Relaxed structures: HfZrN2

The amount of O in HfZrN2 was varied, by putting it in place of one N atom (next to 2 Hf and 4 Zr) in cells of 32, 16 and 8 atoms. In each cell the atoms and the lattice relaxed.

O substituting for N (next to 2 Hf and 4 Zr) in HfZrN2 (C2/m), 6.25% O, relaxed in PBE (VASP):
{"group": "P-1", "cell": {"a": 7.214, "b": 7.221, "c": 8.55, "alpha": 75.12, "beta": 65.23, "gamma": 72.62}, "sites": [["Hf", "2i", 0.0315, 0.7108, 0.9023], ["Hf", "2i", 0.2199, 0.0268, 0.3429], ["Hf", "2i", 0.2833, 0.4702, 0.1579], ["Hf", "2i", 0.4686, 0.7789, 0.5927], ["N", "1h", 0.5, 0.5, 0.5], ["N", "2i", 0.0542, 0.441, 0.8203], ["N", "2i", 0.1238, 0.8781, 0.6271], ["N", "2i", 0.1958, 0.3069, 0.4294], ["N", "2i", 0.2473, 0.7511, 0.2486], ["N", "2i", 0.3004, 0.1936, 0.0713], ["N", "2i", 0.3712, 0.627, 0.8763], ["N", "2i", 0.4451, 0.0564, 0.6798], ["O", "1a", 0, 0, 0], ["Zr", "2i", 0.0997, 0.167, 0.7107], ["Zr", "2i", 0.1551, 0.5906, 0.5319], ["Zr", "2i", 0.3579, 0.9085, 0.9667], ["Zr", "2i", 0.406, 0.3385, 0.7825]]}

O substituting for N (next to 2 Hf and 4 Zr) in HfZrN2 (C2/m), 12.5% O, relaxed in PBE (VASP):
16
Lattice="-5.3539 1.6131 0.0133 -0.0014 6.4477 0.0013 0.9874 -3.2252 -5.5303" pbc="T T T"
Zr -0.537 -1.566 -4.831
Zr -0.55 1.567 -4.842
N -1.994 -0.005 -4.072
N -1.969 3.231 -4.077
Hf -3.41 1.615 -3.461
Hf -3.383 4.834 -3.388
N 0.494 -1.613 -2.765
N 0.493 1.611 -2.764
Hf -0.985 0.001 -2.128
Hf -0.958 3.221 -2.055
N -2.399 1.605 -1.439
N -2.374 4.841 -1.444
Zr -3.818 3.268 -0.674
Zr -3.83 6.401 -0.685
O 0 0 0
N -0.001 3.224 0.001

O substituting for N (next to 2 Hf and 4 Zr) in HfZrN2 (C2/m), 25% O, relaxed in PBE (VASP):
8
Lattice="0 -3.2178 0 -5.3579 1.6089 0.0367 1.0119 0 -5.5505" pbc="T T T"
Zr -0.566 -1.609 -4.826
N -1.989 0 -4.078
Hf -3.377 -1.609 -3.387
N 0.506 -1.609 -2.775
Hf -0.969 0 -2.127
N -2.357 -1.609 -1.436
Zr -3.78 0 -0.687
O 0 0 0
